Ag6AsPS8 (Pm)

Ag6AsPS8 was derived from Ag3PS4 (Pmn21) by replacing 50% of the P by As in an ordered pattern.

Method
We optimised the atoms and lattice with plane-wave PBEsol in VASP, keeping the symmetry. We then ran the hybrid HSE06@PBE (GPAW) on the result. For comparison we relaxed it with the machine-learned potential MACE-MPA-0.

Computing times, on virtual CPUs of a shared server
Method | k-points | One run
PBEsol (VASP) | 4×4×4 | not given
r2SCAN (VASP) | 4×4×4 | not given
HSE06@PBE (GPAW) | 2×2×2 | 3 min on 4 CPUs
MACE-MPA-0 | n/a | under 1 s on 1 CPU
One run is the wall time to compute the 16-atom cell from scratch, at fixed geometry with those k-points, plus any analysis of its bands, orbitals and charges, which differs between methods.

The formation energy's elemental references include orthorhombic P and the S8 molecule.

Properties
Band gap (eV): PBEsol gives 0.54, HSE06@PBE gives 1.68
Formation energy (eV/atom): PBEsol gives −0.142, MACE-MPA-0 gives −0.143
Volume per atom (Å³): PBEsol gives 21.17, MACE-MPA-0 gives 22.85
Bulk modulus (GPa): MACE-MPA-0 gives 46

In PBEsol the gap is direct; the valence edge is mainly S p and Ag d; the conduction edge is mainly S p, S s and Ag s.

Stability
At 0 K, MACE-MPA-0 finds no imaginary vibration in a supercell of 64 atoms.

Structure
The crystal is monoclinic (Pm). Its primitive cell in fractional coordinates:
a, b, c = 7.64, 6.815, 6.505 Å; α, β, γ = 90.01°, 90°, 90°
As 0 0.6841 0.4063
P 0.5 0.3154 0.902
S 0.7624 0.8411 0.2995
S 0.7219 0.1665 0.8007
S 0.5 0.5945 0.7779
S 0 0.3848 0.2758
S 0.2781 0.1665 0.8007
S 0.2376 0.8411 0.2995
S 0 0.6917 0.745
S 0.5 0.3125 0.2182
Ag 0.2705 0.8147 0.9241
Ag 0.2406 0.1898 0.4249
Ag 0.7594 0.1898 0.4249
Ag 0.7295 0.8147 0.9241
Ag 0.5 0.6389 0.3926
Ag 0 0.3538 0.8897